Relaxed structures: Mg3Zn3S4Se2

In Mg3Zn3S4Se2, one Zn atom in 12 (site 2 of 3) was replaced by Al, Ga or Sb. All runs used one cell of 48 atoms, in which the atoms and the lattice relaxed.

Mg3Zn3S4Se2 (P3m1), relaxed in r2SCAN:
{"group": "P3m1", "cell": {"a": 3.972, "c": 19.52}, "sites": [["Mg", "1b", "1/3", "2/3", 0.3476], ["Mg", "1c", "2/3", "1/3", 0.1643], ["Mg", "1c", "2/3", "1/3", 0.8271], ["S", "1b", "1/3", "2/3", 0.5445], ["S", "1b", "1/3", "2/3", 0.8682], ["S", "1c", "2/3", "1/3", 0.3887], ["S", "1c", "2/3", "1/3", 0.7011], ["Se", "1b", "1/3", "2/3", 0.2158], ["Se", "1c", "2/3", "1/3", 0.032], ["Zn", "1b", "1/3", "2/3", 0.6645], ["Zn", "1b", "1/3", "2/3", 0.9876], ["Zn", "1c", "2/3", "1/3", 0.5085]]}

Mg3Zn3S4Se2 (P3m1), relaxed in r2SCAN+D3(BJ):
{"group": "P3m1", "cell": {"a": 3.949, "c": 19.425}, "sites": [["Mg", "1a", 0, 0, 0.173], ["Mg", "1a", 0, 0, 0.8358], ["Mg", "1c", "2/3", "1/3", 0.6525], ["S", "1a", 0, 0, 0.2989], ["S", "1a", 0, 0, 0.6113], ["S", "1c", "2/3", "1/3", 0.1318], ["S", "1c", "2/3", "1/3", 0.4555], ["Se", "1a", 0, 0, 0.9679], ["Se", "1c", "2/3", "1/3", 0.7841], ["Zn", "1a", 0, 0, 0.4914], ["Zn", "1c", "2/3", "1/3", 0.0124], ["Zn", "1c", "2/3", "1/3", 0.3354]]}

Al substituting for Zn (site 2 of 3) in Mg3Zn3S4Se2 (P3m1), 1 in 12, spin-polarized, relaxed in r2SCAN:
{"group": "P3m1", "cell": {"a": 7.986, "c": 19.428}, "sites": [["Al", "1a", 0, 0, 0.3348], ["Mg", "1a", 0, 0, 0.6526], ["Mg", "1c", "2/3", "1/3", 0.1721], ["Mg", "1c", "2/3", "1/3", 0.8354], ["Mg", "3d", 0.0005, 0.5003, 0.6517], ["Mg", "3d", 0.1659, 0.3318, 0.1726], ["Mg", "3d", 0.1669, 0.3339, 0.8354], ["S", "1a", 0, 0, 0.1318], ["S", "1a", 0, 0, 0.4528], ["S", "1c", "2/3", "1/3", 0.2985], ["S", "1c", "2/3", "1/3", 0.6121], ["S", "3d", 0.0011, 0.5005, 0.1331], ["S", "3d", 0.1617, 0.3233, 0.3006], ["S", "3d", 0.1661, 0.3322, 0.6107], ["S", "3d", 0.5006, 0.0013, 0.4558], ["Se", "1a", 0, 0, 0.7848], ["Se", "1c", "2/3", "1/3", 0.9688], ["Se", "3d", 0, 0.5, 0.7843], ["Se", "3d", 0.1669, 0.3338, 0.9685], ["Zn", "1a", 0, 0, 0.0113], ["Zn", "1c", "2/3", "1/3", 0.4919], ["Zn", "3d", 0.0002, 0.5001, 0.0124], ["Zn", "3d", 0.1691, 0.3382, 0.4903], ["Zn", "3d", 0.5029, 0.0057, 0.3356]]}

Al substituting for Zn (site 2 of 3) in Mg3Zn3S4Se2 (P3m1), 1 in 12, spin-polarized, relaxed in PBEsol:
{"group": "P3m1", "cell": {"a": 7.949, "c": 19.378}, "sites": [["Al", "1a", 0, 0, 0.3348], ["Mg", "1a", 0, 0, 0.6521], ["Mg", "1c", "2/3", "1/3", 0.1723], ["Mg", "1c", "2/3", "1/3", 0.8361], ["Mg", "3d", 0.0006, 0.5003, 0.6512], ["Mg", "3d", 0.166, 0.3321, 0.1729], ["Mg", "3d", 0.1669, 0.3338, 0.8361], ["S", "1a", 0, 0, 0.132], ["S", "1a", 0, 0, 0.4532], ["S", "1c", "2/3", "1/3", 0.299], ["S", "1c", "2/3", "1/3", 0.611], ["S", "3d", 0.001, 0.5005, 0.133], ["S", "3d", 0.1632, 0.3263, 0.3012], ["S", "3d", 0.1661, 0.3322, 0.6096], ["S", "3d", 0.5007, 0.0014, 0.4556], ["Se", "1a", 0, 0, 0.7843], ["Se", "1c", "2/3", "1/3", 0.9696], ["Se", "3d", 0.0001, 0.5, 0.7838], ["Se", "3d", 0.1669, 0.3337, 0.9694], ["Zn", "1a", 0, 0, 0.0118], ["Zn", "1c", "2/3", "1/3", 0.4913], ["Zn", "3d", 0.0001, 0.5, 0.0128], ["Zn", "3d", 0.169, 0.338, 0.4897], ["Zn", "3d", 0.5031, 0.0062, 0.3358]]}

Al substituting for Zn (site 2 of 3) in Mg3Zn3S4Se2 (P3m1), 1 in 12, spin-polarized, relaxed in r2SCAN+D3(BJ):
{"group": "P3m1", "cell": {"a": 7.941, "c": 19.33}, "sites": [["Al", "1a", 0, 0, 0.3348], ["Mg", "1a", 0, 0, 0.6526], ["Mg", "1c", "2/3", "1/3", 0.1722], ["Mg", "1c", "2/3", "1/3", 0.8355], ["Mg", "3d", 0.0006, 0.5003, 0.6517], ["Mg", "3d", 0.1659, 0.3319, 0.1728], ["Mg", "3d", 0.1669, 0.3339, 0.8355], ["S", "1a", 0, 0, 0.1319], ["S", "1a", 0, 0, 0.4529], ["S", "1c", "2/3", "1/3", 0.2985], ["S", "1c", "2/3", "1/3", 0.6121], ["S", "3d", 0.0011, 0.5005, 0.1332], ["S", "3d", 0.162, 0.324, 0.3007], ["S", "3d", 0.1661, 0.3322, 0.6107], ["S", "3d", 0.5007, 0.0013, 0.4558], ["Se", "1a", 0, 0, 0.7848], ["Se", "1c", "2/3", "1/3", 0.9687], ["Se", "3d", 0.1669, 0.3338, 0.9684], ["Se", "3d", 0.5, 0, 0.7841], ["Zn", "1a", 0, 0, 0.0114], ["Zn", "1c", "2/3", "1/3", 0.4917], ["Zn", "3d", 0.0002, 0.5001, 0.0125], ["Zn", "3d", 0.1689, 0.3379, 0.4902], ["Zn", "3d", 0.5028, 0.0056, 0.3355]]}

Ga substituting for Zn (site 2 of 3) in Mg3Zn3S4Se2 (P3m1), 1 in 12, spin-polarized, relaxed in r2SCAN:
{"group": "P3m1", "cell": {"a": 7.987, "c": 19.477}, "sites": [["Ga", "1a", 0, 0, 0.3309], ["Mg", "1a", 0, 0, 0.6521], ["Mg", "1c", "2/3", "1/3", 0.1729], ["Mg", "1c", "2/3", "1/3", 0.8348], ["Mg", "3d", 0.0002, 0.5001, 0.6526], ["Mg", "3d", 0.1664, 0.3327, 0.8357], ["Mg", "3d", 0.1682, 0.3365, 0.1717], ["S", "1a", 0, 0, 0.1335], ["S", "1a", 0, 0, 0.4563], ["S", "1c", "2/3", "1/3", 0.2996], ["S", "1c", "2/3", "1/3", 0.6125], ["S", "3d", 0.1667, 0.3335, 0.6119], ["S", "3d", 0.1743, 0.3486, 0.2982], ["S", "3d", 0.5003, 0.0007, 0.4564], ["S", "3d", 0.5007, 0.0015, 0.1312], ["Se", "1a", 0, 0, 0.7843], ["Se", "1c", "2/3", "1/3", 0.9673], ["Se", "3d", 0.0007, 0.5003, 0.7847], ["Se", "3d", 0.1663, 0.3325, 0.9684], ["Zn", "1a", 0, 0, 0.0133], ["Zn", "1c", "2/3", "1/3", 0.4924], ["Zn", "3d", 0.1675, 0.335, 0.4918], ["Zn", "3d", 0.5, 0, 0.3361], ["Zn", "3d", 0.5004, 0.0007, 0.0115]]}

Ga substituting for Zn (site 2 of 3) in Mg3Zn3S4Se2 (P3m1), 1 in 12, spin-polarized, relaxed in PBEsol:
{"group": "P3m1", "cell": {"a": 7.948, "c": 19.426}, "sites": [["Ga", "1a", 0, 0, 0.3316], ["Mg", "1a", 0, 0, 0.6514], ["Mg", "1c", "2/3", "1/3", 0.1732], ["Mg", "1c", "2/3", "1/3", 0.8354], ["Mg", "3d", 0.0003, 0.5001, 0.652], ["Mg", "3d", 0.1663, 0.3326, 0.8363], ["Mg", "3d", 0.1682, 0.3364, 0.1721], ["S", "1a", 0, 0, 0.1336], ["S", "1a", 0, 0, 0.4563], ["S", "1c", "2/3", "1/3", 0.3001], ["S", "1c", "2/3", "1/3", 0.6113], ["S", "3d", 0.1667, 0.3335, 0.6106], ["S", "3d", 0.1731, 0.3462, 0.2991], ["S", "3d", 0.5004, 0.0008, 0.456], ["S", "3d", 0.5007, 0.0014, 0.1313], ["Se", "1a", 0, 0, 0.7837], ["Se", "1c", "2/3", "1/3", 0.9681], ["Se", "3d", 0.0008, 0.5004, 0.7842], ["Se", "3d", 0.1662, 0.3325, 0.9693], ["Zn", "1a", 0, 0, 0.0138], ["Zn", "1c", "2/3", "1/3", 0.4917], ["Zn", "3d", 0.1677, 0.3355, 0.491], ["Zn", "3d", 0.5003, 0.0007, 0.0119], ["Zn", "3d", 0.5004, 0.0009, 0.3362]]}

Ga substituting for Zn (site 2 of 3) in Mg3Zn3S4Se2 (P3m1), 1 in 12, spin-polarized, relaxed in r2SCAN+D3(BJ):
{"group": "P3m1", "cell": {"a": 7.943, "c": 19.377}, "sites": [["Ga", "1a", 0, 0, 0.3303], ["Mg", "1a", 0, 0, 0.652], ["Mg", "1c", "2/3", "1/3", 0.173], ["Mg", "1c", "2/3", "1/3", 0.8348], ["Mg", "3d", 0.0003, 0.5001, 0.6527], ["Mg", "3d", 0.1663, 0.3326, 0.8358], ["Mg", "3d", 0.1684, 0.3368, 0.1719], ["S", "1a", 0, 0, 0.1338], ["S", "1a", 0, 0, 0.4564], ["S", "1c", "2/3", "1/3", 0.2997], ["S", "1c", "2/3", "1/3", 0.6125], ["S", "3d", 0.1668, 0.3336, 0.6119], ["S", "3d", 0.1747, 0.3494, 0.2982], ["S", "3d", 0.5004, 0.0007, 0.4564], ["S", "3d", 0.5008, 0.0016, 0.1311], ["Se", "1a", 0, 0, 0.7841], ["Se", "1c", "2/3", "1/3", 0.9671], ["Se", "3d", 0.0008, 0.5004, 0.7846], ["Se", "3d", 0.1662, 0.3324, 0.9683], ["Zn", "1a", 0, 0, 0.0136], ["Zn", "1c", "2/3", "1/3", 0.4924], ["Zn", "3d", 0.1673, 0.3346, 0.4917], ["Zn", "3d", 0.5, 0, 0.336], ["Zn", "3d", 0.5004, 0.0008, 0.0115]]}

Sb substituting for Zn (site 2 of 3) in Mg3Zn3S4Se2 (P3m1), 1 in 12, spin-polarized, relaxed in r2SCAN:
{"group": "P3m1", "cell": {"a": 8.019, "c": 19.616}, "sites": [["Mg", "1a", 0, 0, 0.6492], ["Mg", "1c", "2/3", "1/3", 0.1725], ["Mg", "1c", "2/3", "1/3", 0.8353], ["Mg", "3d", 0.1653, 0.3307, 0.8349], ["Mg", "3d", 0.1689, 0.3377, 0.1677], ["Mg", "3d", 0.5005, 0.0009, 0.6554], ["S", "1a", 0, 0, 0.1293], ["S", "1a", 0, 0, 0.4696], ["S", "1c", "2/3", "1/3", 0.3003], ["S", "1c", "2/3", "1/3", 0.6139], ["S", "3d", 0.1692, 0.3384, 0.6156], ["S", "3d", 0.1889, 0.3778, 0.2935], ["S", "3d", 0.5, 0.0001, 0.4586], ["S", "3d", 0.5019, 0.0038, 0.1291], ["Sb", "1a", 0, 0, 0.3115], ["Se", "1a", 0, 0, 0.7828], ["Se", "1c", "2/3", "1/3", 0.9667], ["Se", "3d", 0.1668, 0.3335, 0.9671], ["Se", "3d", 0.5, 0, 0.7864], ["Zn", "1a", 0, 0, 0.0099], ["Zn", "1c", "2/3", "1/3", 0.4945], ["Zn", "3d", 0.1654, 0.3308, 0.4963], ["Zn", "3d", 0.5006, 0.0013, 0.0097], ["Zn", "3d", 0.5015, 0.0029, 0.3403]]}

Sb substituting for Zn (site 2 of 3) in Mg3Zn3S4Se2 (P3m1), 1 in 12, spin-polarized, relaxed in PBEsol:
{"group": "P3m1", "cell": {"a": 7.98, "c": 19.539}, "sites": [["Mg", "1a", 0, 0, 0.6487], ["Mg", "1c", "2/3", "1/3", 0.1732], ["Mg", "1c", "2/3", "1/3", 0.8357], ["Mg", "3d", 0.1653, 0.3306, 0.8356], ["Mg", "3d", 0.1686, 0.3373, 0.1687], ["Mg", "3d", 0.5004, 0.0007, 0.6546], ["S", "1a", 0, 0, 0.1295], ["S", "1a", 0, 0, 0.466], ["S", "1c", "2/3", "1/3", 0.3013], ["S", "1c", "2/3", "1/3", 0.6131], ["S", "3d", 0.1689, 0.3377, 0.614], ["S", "3d", 0.1897, 0.3793, 0.2947], ["S", "3d", 0.5002, 0.0004, 0.4588], ["S", "3d", 0.5019, 0.0038, 0.1294], ["Sb", "1a", 0, 0, 0.3103], ["Se", "1a", 0, 0, 0.7822], ["Se", "1c", "2/3", "1/3", 0.9675], ["Se", "3d", 0.0003, 0.5001, 0.7858], ["Se", "3d", 0.1669, 0.3337, 0.9681], ["Zn", "1a", 0, 0, 0.0106], ["Zn", "1c", "2/3", "1/3", 0.4941], ["Zn", "3d", 0.1653, 0.3306, 0.495], ["Zn", "3d", 0.5007, 0.0013, 0.0105], ["Zn", "3d", 0.5019, 0.0039, 0.3408]]}

Sb substituting for Zn (site 2 of 3) in Mg3Zn3S4Se2 (P3m1), 1 in 12, spin-polarized, relaxed in r2SCAN+D3(BJ):
{"group": "P3m1", "cell": {"a": 7.976, "c": 19.509}, "sites": [["Mg", "1a", 0, 0, 0.6492], ["Mg", "1c", "2/3", "1/3", 0.1726], ["Mg", "1c", "2/3", "1/3", 0.8354], ["Mg", "3d", 0.1653, 0.3306, 0.835], ["Mg", "3d", 0.1688, 0.3375, 0.1679], ["Mg", "3d", 0.5005, 0.0009, 0.6554], ["S", "1a", 0, 0, 0.1292], ["S", "1a", 0, 0, 0.4688], ["S", "1c", "2/3", "1/3", 0.3003], ["S", "1c", "2/3", "1/3", 0.614], ["S", "3d", 0.1692, 0.3383, 0.6155], ["S", "3d", 0.1893, 0.3785, 0.2937], ["S", "3d", 0.5001, 0.0002, 0.4587], ["S", "3d", 0.5019, 0.0038, 0.1292], ["Sb", "1a", 0, 0, 0.3112], ["Se", "1a", 0, 0, 0.7826], ["Se", "1c", "2/3", "1/3", 0.9667], ["Se", "3d", 0.0001, 0.5, 0.7864], ["Se", "3d", 0.1668, 0.3335, 0.9671], ["Zn", "1a", 0, 0, 0.01], ["Zn", "1c", "2/3", "1/3", 0.4946], ["Zn", "3d", 0.1656, 0.3311, 0.496], ["Zn", "3d", 0.5006, 0.0013, 0.0098], ["Zn", "3d", 0.5018, 0.0035, 0.3403]]}
